Crystal record: TmBi2S4Br (P4/mmm)

TmBi2S4Br was derived from TmBi2O4Br (P4/mmm) by replacing O by S.

The geometry is from PBEsol (VASP, 520 eV cutoff) under symmetry constraints. Values from the hybrid HSE06 (our DFT code) and the machine-learned potential MACE-MPA-0 follow a separate relaxation.

Computing times, on virtual CPUs of a shared AMD EPYC server
Method | k-points | One run
PBEsol (VASP) | 8×8×4 | not given
r2SCAN (VASP) | 8×8×4 | not given
mBEEF (VASP) | 8×8×4 | not given
HSE06 (our DFT code) | 7×7×3 | 3 min on 16 CPUs
MACE-MPA-0 | n/a | under 1 s on 1 CPU
One run is the wall time to compute the 8-atom cell from scratch, at fixed geometry with those k-points, plus any analysis of its bands, orbitals and charges, which differs between methods.

A machine-learned potential finds that this structure, once disturbed, distorts and gains at least 28 meV per atom. The formation energy's elemental references include the Br2 molecule and the S8 molecule. PBEsol: Without U the 4f levels lie too near the Fermi level. HSE06: An open 4f shell can settle in one of several states, which need not be the lowest. HSE06 tends to make a metal's bands too wide and its moments too large, so a GGA is often nearer to measurement. The density of states is a broadened average over interpolated bands, and can be 20% or more from the value at the Fermi level itself. The spins were started parallel, and another order may lie lower.

The crystal is tetragonal (P4/mmm). Its primitive cell in POSCAR format:
TmBi2S4Br
1.0
-4.5656 0 0
0 -4.5656 0
0 0 9.6757
S Br Tm Bi
4 1 1 2
Direct
0 0.5 0.1692
0 0.5 0.8308
0.5 0 0.1692
0.5 0 0.8308
0 0 0.5
0 0 0
0.5 0.5 0.3134
0.5 0.5 0.6866

Method | Formation energy (eV/atom) | Spin moment per atom (μB) | Volume per atom (Å³) | Density of states at E_F (states/eV per atom)
PBEsol | −0.825 | 0.22 | 25.21 | 0.93
HSE06 | n/a | 0.23 | 26.50 | 0.59
MACE-MPA-0 | −0.922 | n/a | 26.20 | n/a

It has no band gap in PBEsol, and the states at the Fermi level are mainly Tm f. It has none in HSE06 either. PBEsol+U in our DFT code has no result, as its relaxation didn't settle in 14 steps. r2SCAN-L in the program VASP has no result, as it failed a test of convergence.

At 0 K, PBEsol in our DFT code finds it unstable against strain.